Ti4MnAg3 (P4/mmm)

This crystal was built from Ti4MnCu3 (P4/mmm) by replacing Cu by Ag.

Our DFT code relaxed the cell in r2SCAN, with our DFT code's soft PAW datasets, plane waves to 500 eV, Gaussian smearing of 0.1 eV. That geometry also served for the hybrid HSE06 (our DFT code). A copy was also relaxed with PBEsol (VASP) and the machine-learned potential MACE-MPA-0.

Computing times, on virtual CPUs of a shared AMD EPYC server
Method | k-points | One run
r2SCAN (our DFT code) | 12×12×3 | 2.5 min on 2 CPUs
r2SCAN (GPAW) | 12×12×3 | not given
PBEsol (VASP) | 12×12×3 | not given
r2SCAN+rVV10 (our DFT code) | 12×12×3 | 99 s on 1 CPU
HSE06 (our DFT code) | 10×10×3 | 90 s on 12 CPUs
RPA@PBEsol (VASP) | n/a | not given
MACE-MPA-0 | n/a | under 1 s on 1 CPU
PBEsol+DMFT (w2dynamics) | 12×12×2 | not given
One run is the wall time to compute the 8-atom cell from scratch, at fixed geometry with those k-points, plus any analysis of its bands, orbitals and charges, which differs between methods. The RPA's time for a cell covers about twenty starts of its program, on the primitive cell and several k-meshes, which count as one run. DMFT's k-points and times are for primitive cells, which can have fewer atoms, and one run covers its bands and all the iterations of its loop.

The cell's proportions changed by 24% as it relaxed. r2SCAN tends to overstate a metal's moments. The formation energy's elemental references include antiferromagnetic fcc Mn. HSE06 tends to make a metal's bands too wide and its moments too large, so a GGA is often nearer to measurement. The density of states is a broadened average over interpolated bands, and can be 20% or more from the value at the Fermi level itself. The spins were started parallel, and another order may lie lower.

Property | r2SCAN | HSE06 | PBEsol | MACE-MPA-0
Formation energy (eV/atom) | −0.005 | n/a | −0.064 | −0.028
Spin moment per atom (μB) | 0.30 | 0.30 | 0.18 | n/a
Volume per atom (Å³) | 16.16 | n/a | 15.63 | 16.36
Bulk modulus (GPa) | n/a | n/a | n/a | 114
Density of states at E_F (states/eV per atom) | 0.73 | 0.51 | 0.95 | n/a

It has no band gap in r2SCAN, and the states at the Fermi level are mainly Ti d. It has none in HSE06 either. LDA in our DFT code disagrees on the spin moment per atom, giving 0.00 μB. Dynamical mean-field theory (PBEsol+DMFT in w2dynamics; U = 6 eV and J = 0.76 eV on Mn d; U = 3.7 eV and J = 0.57 eV on Ti d) describes the paramagnet at 600 K. Such results depend on U and J. The paramagnet is a Fermi liquid. It has a mass enhancement of 1.5 and no large unscreened d moment.

At 0 K, MACE-MPA-0 finds no imaginary vibration in a supercell of 32 atoms. The RPA's numerical error is about 5 meV per atom in a crystal with a clear gap and 15 in one without (40 in a magnetic metal), or at times three times that, so it doesn't resolve smaller differences. Its formation energies count from magnetic elements whose own energies can be 0.1 to 0.2 eV per atom off. In RPA@PBEsol (VASP), at the r2SCAN geometry and so with some strain energy, this crystal's formation energy from the elements is −0.029 eV/atom.

The crystal is tetragonal (P4/mmm). Its primitive cell in fractional coordinates:
a, b, c = 2.939, 2.939, 14.965 Å; α, β, γ = 90°, 90°, 90°
Ti 0 0 0.0952
Ti 0 0 0.9048
Ti 0 0 0.3649
Ti 0 0 0.6351
Mn 0.5 0.5 0
Ag 0.5 0.5 0.5
Ag 0.5 0.5 0.2294
Ag 0.5 0.5 0.7706